Crystal record: Cs2Ca2Cl5Br (Cmmm)

Cs2Ca2Cl5Br was derived from Cs2Pb2Cl5Br (Cmmm; itself made from CsPbCl3 by substitution) by replacing Pb by Ca.

Method
The geometry is from PBEsol (GPAW, 550 eV cutoff) under symmetry constraints. Single-point runs followed with the hybrid HSE06@PBE (GPAW) and r2SCAN (VASP). Values from the machine-learned potential PET-OMAD-S follow a separate relaxation.

Computing times, on virtual CPUs of a shared server
Method | k-points | One run
PBEsol (GPAW) | 3×3×4 | 4.5 min on 2 CPUs
r2SCAN (VASP) | 3×3×4 | not given
HSE06@PBE (GPAW) | 2×2×3 | 4.3 min on 2 CPUs
PET-OMAD-S | n/a | under 1 s on 1 CPU
One run is the wall time to compute the 10-atom cell from scratch, at fixed geometry with those k-points, plus any analysis of its bands, orbitals and charges, which differs between methods.

The formation energy's elemental references include the Br2 molecule.

Structure
The crystal is orthorhombic (Cmmm). Its primitive cell in POSCAR format:
Cs2Ca2Cl5Br
1.0
5.5146 5.3501 0
5.5146 -5.3501 0
0 0 -5.3502
Cl Br Cs Ca
5 1 2 2
Direct
0 0 0.5
0.5 0 0.5
0.241 0.241 0
0 0.5 0.5
0.759 0.759 0
0.5 0.5 0.5
0.2476 0.7524 0
0.7524 0.2476 0
0.2427 0.2427 0.5
0.7573 0.7573 0.5

Ca has 1 Br at 2.84 and 5 Cl at 2.68 Å.

Properties
Property | Method and value
Band gap (eV) | PBEsol gives 5.04, HSE06@PBE gives 6.41, r2SCAN gives 5.84
Formation energy (eV/atom) | PBEsol gives −2.317, PET-OMAD-S gives −2.300
Volume per atom (Å³) | PBEsol gives 31.57, PET-OMAD-S gives 31.48
Bulk modulus (GPa) | PET-OMAD-S gives 25
Harmonic-mean electron mass (m_e) | PBEsol gives 0.372

In PBEsol the gap is direct; the valence edge is mainly Br p and Cl p; the conduction edge is mainly Cl s and Cs s. AM05 in the program VASP disagrees on the harmonic-mean electron mass, giving 0.586 m_e.

Stability
At 0 K, PET-OMAD-S finds a vibration that is very soft or unstable.